Relaxed structures: Ir2CoNi5Si8

A uniaxial stress strained Ir2CoNi5Si8 along [010]. Positive strain is tensile. Indices refer to the conventional cell of the ordered crystal (Pm). The atoms and the rest of the lattice relaxed, so that the only stress is the imposed one.

Ir2CoNi5Si8 (Pm), relaxed in r2SCAN (VASP):
{"group": "Pm", "cell": {"a": 5.203, "b": 3.328, "c": 11.591, "beta": 90.08}, "sites": [["Co", "1a", 0.002, 0, 0.8977], ["Ir", "1b", 0.4958, 0.5, 0.6549], ["Ir", "1b", 0.9937, 0.5, 0.0967], ["Ni", "1a", 0.0094, 0, 0.4045], ["Ni", "1a", 0.5028, 0, 0.8508], ["Ni", "1a", 0.5096, 0, 0.3464], ["Ni", "1b", 0.4945, 0.5, 0.1546], ["Ni", "1b", 0.9961, 0.5, 0.5939], ["Si", "1a", 0.1716, 0, 0.7156], ["Si", "1a", 0.1864, 0, 0.2166], ["Si", "1a", 0.677, 0, 0.0342], ["Si", "1a", 0.6864, 0, 0.5345], ["Si", "1b", 0.3129, 0.5, 0.955], ["Si", "1b", 0.3177, 0.5, 0.4577], ["Si", "1b", 0.8172, 0.5, 0.2926], ["Si", "1b", 0.8269, 0.5, 0.7942]]}

Ir2CoNi5Si8 (Pm), -2% uniaxial strain along [010], relaxed in PBE (VASP):
{"group": "Pm", "cell": {"a": 5.302, "b": 3.272, "c": 11.786, "beta": 90.1}, "sites": [["Co", "1a", 0.0018, 0, 0.8979], ["Ir", "1b", 0.496, 0.5, 0.6556], ["Ir", "1b", 0.9938, 0.5, 0.0964], ["Ni", "1a", 0.0094, 0, 0.4042], ["Ni", "1a", 0.5028, 0, 0.8504], ["Ni", "1a", 0.5096, 0, 0.3468], ["Ni", "1b", 0.4949, 0.5, 0.1551], ["Ni", "1b", 0.9965, 0.5, 0.5933], ["Si", "1a", 0.1727, 0, 0.7172], ["Si", "1a", 0.1875, 0, 0.2181], ["Si", "1a", 0.6777, 0, 0.0325], ["Si", "1a", 0.6877, 0, 0.533], ["Si", "1b", 0.3103, 0.5, 0.9564], ["Si", "1b", 0.3179, 0.5, 0.4599], ["Si", "1b", 0.8172, 0.5, 0.2904], ["Si", "1b", 0.8241, 0.5, 0.7929]]}

Ir2CoNi5Si8 (Pm), -1% uniaxial strain along [010], relaxed in PBE (VASP):
{"group": "Pm", "cell": {"a": 5.282, "b": 3.305, "c": 11.736, "beta": 90.09}, "sites": [["Co", "1a", 0.002, 0, 0.898], ["Ir", "1b", 0.4958, 0.5, 0.6555], ["Ir", "1b", 0.9936, 0.5, 0.0964], ["Ni", "1a", 0.0095, 0, 0.4044], ["Ni", "1a", 0.5032, 0, 0.8504], ["Ni", "1a", 0.5097, 0, 0.3466], ["Ni", "1b", 0.4946, 0.5, 0.1551], ["Ni", "1b", 0.9962, 0.5, 0.5933], ["Si", "1a", 0.1725, 0, 0.7165], ["Si", "1a", 0.1871, 0, 0.2172], ["Si", "1a", 0.6777, 0, 0.0333], ["Si", "1a", 0.6873, 0, 0.5339], ["Si", "1b", 0.3108, 0.5, 0.9556], ["Si", "1b", 0.318, 0.5, 0.459], ["Si", "1b", 0.8173, 0.5, 0.2913], ["Si", "1b", 0.8247, 0.5, 0.7936]]}

Ir2CoNi5Si8 (Pm), +1% uniaxial strain along [010], relaxed in PBE (VASP):
{"group": "Pm", "cell": {"a": 5.239, "b": 3.372, "c": 11.642, "beta": 90.08}, "sites": [["Co", "1a", 0.0028, 0, 0.8981], ["Ir", "1b", 0.4953, 0.5, 0.6552], ["Ir", "1b", 0.9932, 0.5, 0.0965], ["Ni", "1a", 0.0099, 0, 0.4047], ["Ni", "1a", 0.5039, 0, 0.8504], ["Ni", "1a", 0.51, 0, 0.3462], ["Ni", "1b", 0.4939, 0.5, 0.1548], ["Ni", "1b", 0.9955, 0.5, 0.5936], ["Si", "1a", 0.1721, 0, 0.715], ["Si", "1a", 0.1865, 0, 0.2153], ["Si", "1a", 0.6776, 0, 0.0348], ["Si", "1a", 0.6865, 0, 0.5357], ["Si", "1b", 0.3118, 0.5, 0.954], ["Si", "1b", 0.3179, 0.5, 0.4573], ["Si", "1b", 0.8173, 0.5, 0.293], ["Si", "1b", 0.8258, 0.5, 0.7952]]}

Ir2CoNi5Si8 (Pm), +2% uniaxial strain along [010], relaxed in PBE (VASP):
{"group": "Pm", "cell": {"a": 5.219, "b": 3.405, "c": 11.596, "beta": 90.08}, "sites": [["Co", "1a", 0.0031, 0, 0.8982], ["Ir", "1b", 0.4951, 0.5, 0.655], ["Ir", "1b", 0.9932, 0.5, 0.0967], ["Ni", "1a", 0.01, 0, 0.4048], ["Ni", "1a", 0.5043, 0, 0.8504], ["Ni", "1a", 0.5101, 0, 0.3461], ["Ni", "1b", 0.4937, 0.5, 0.1546], ["Ni", "1b", 0.9952, 0.5, 0.5938], ["Si", "1a", 0.1721, 0, 0.7142], ["Si", "1a", 0.1863, 0, 0.2144], ["Si", "1a", 0.6777, 0, 0.0356], ["Si", "1a", 0.6862, 0, 0.5367], ["Si", "1b", 0.312, 0.5, 0.953], ["Si", "1b", 0.3177, 0.5, 0.4564], ["Si", "1b", 0.8172, 0.5, 0.294], ["Si", "1b", 0.8263, 0.5, 0.796]]}

Ir2CoNi5Si8 (Pm), +2% uniaxial strain along [010], relaxed in r2SCAN (VASP):
{"group": "Pm", "cell": {"a": 5.162, "b": 3.393, "c": 11.509, "beta": 90.07}, "sites": [["Co", "1a", 0.0028, 0, 0.8978], ["Ir", "1b", 0.4955, 0.5, 0.6545], ["Ir", "1b", 0.9934, 0.5, 0.0971], ["Ni", "1a", 0.0094, 0, 0.4047], ["Ni", "1a", 0.5036, 0, 0.8509], ["Ni", "1a", 0.5096, 0, 0.3462], ["Ni", "1b", 0.4939, 0.5, 0.1541], ["Ni", "1b", 0.9956, 0.5, 0.5943], ["Si", "1a", 0.1717, 0, 0.7143], ["Si", "1a", 0.1858, 0, 0.2147], ["Si", "1a", 0.6773, 0, 0.0356], ["Si", "1a", 0.6859, 0, 0.5363], ["Si", "1b", 0.3136, 0.5, 0.9535], ["Si", "1b", 0.3172, 0.5, 0.4561], ["Si", "1b", 0.8167, 0.5, 0.2943], ["Si", "1b", 0.8279, 0.5, 0.7956]]}

Ir2CoNi5Si8 (Pm), +2% uniaxial strain along [010], other dimensions held, relaxed in PBE (VASP):
{"group": "Pm", "cell": {"a": 5.26, "b": 3.405, "c": 11.687, "beta": 90.08}, "sites": [["Co", "1a", 0.0025, 0, 0.8977], ["Ir", "1b", 0.496, 0.5, 0.6549], ["Ir", "1b", 0.994, 0.5, 0.0968], ["Ni", "1a", 0.0086, 0, 0.4044], ["Ni", "1a", 0.5036, 0, 0.8508], ["Ni", "1a", 0.5088, 0, 0.3466], ["Ni", "1b", 0.4944, 0.5, 0.1542], ["Ni", "1b", 0.996, 0.5, 0.5942], ["Si", "1a", 0.1738, 0, 0.7148], ["Si", "1a", 0.1865, 0, 0.2147], ["Si", "1a", 0.6795, 0, 0.0351], ["Si", "1a", 0.6865, 0, 0.5364], ["Si", "1b", 0.311, 0.5, 0.9537], ["Si", "1b", 0.3169, 0.5, 0.4573], ["Si", "1b", 0.8163, 0.5, 0.2931], ["Si", "1b", 0.8256, 0.5, 0.7953]]}
